Crystal record: Co3GaIn3 (R-3m)

Co3GaIn3 was derived from Co3GaAl3 (R-3m) by replacing Al by In.

Structure relaxed by r2SCAN in the program VASP. Relaxed separately: PBEsol (GPAW) and the machine-learned potential SevenNet-l3i5.

Computing times, on virtual CPUs of a shared Intel Xeon server
Method | k-points | One run
r2SCAN (VASP) | 10×10×10 | not given
r2SCAN (GPAW) | 10×10×10 | 7.8 min on 8 CPUs
PBEsol (GPAW) | 10×10×10 | 2.4 min on 8 CPUs
SevenNet-l3i5 | n/a | under 1 s on 1 CPU
PBEsol+DMFT (w2dynamics) | 8×8×8 | not given
One run is the wall time to compute the 7-atom cell from scratch, at fixed geometry with those k-points, plus any analysis of its bands, orbitals and charges, which differs between methods. DMFT's k-points and times are for primitive cells, which can have fewer atoms, and one run covers its bands and all the iterations of its loop.

r2SCAN tends to overstate a metal's moments. The density of states is a broadened average over interpolated bands, and can be 20% or more from the value at the Fermi level itself. Bulk Co3GaIn3 was computed with parallel spins. At its relaxed geometry under PBEsol, one antiparallel start ends within 15 meV per magnetic atom, so the true order is left open. That test may not hold for r2SCAN, which finds much larger moments.

The crystal is trigonal (R-3m). Its primitive cell in extended XYZ format, in Å:
7
Lattice="4.2382 2.4469 1.7849 -4.2382 2.4469 1.7849 0 -4.8938 1.7849" pbc="T T T"
In 0 2.447 1.785
In -2.119 -1.223 1.785
In 2.119 -1.223 1.785
Co 0 -2.447 0.892
Co 2.119 1.223 0.892
Co -2.119 1.223 0.892
Ga 0 0 0

Property | Method and value
Formation energy (eV/atom) | r2SCAN gives 0.090, PBEsol gives −0.002, SevenNet-l3i5 gives −0.010
Spin moment per atom (μB) | r2SCAN gives 0.23, PBEsol gives 0.16
Volume per atom (Å³) | r2SCAN gives 15.87, PBEsol gives 15.54, SevenNet-l3i5 gives 16.35
Bulk modulus (GPa) | SevenNet-l3i5 gives 119
Density of states within 0.4 eV of E_F (states/eV per atom) | r2SCAN gives 0.54, PBEsol gives 0.64

It has no band gap in r2SCAN, and the states at the Fermi level are mainly Co d. Dynamical mean-field theory (PBEsol+DMFT in w2dynamics; U = 7.3 eV and J = 0.88 eV on Co d) describes the paramagnet at 600 K. Such results depend on U and J. The paramagnet is a Fermi liquid. It has a mass enhancement of 1.7 and no large unscreened d moment.

At 0 K, SevenNet-l3i5 finds it unstable, with imaginary vibration in a supercell of 56 atoms (down to 36i cm⁻¹). In r2SCAN it is unstable against its elements.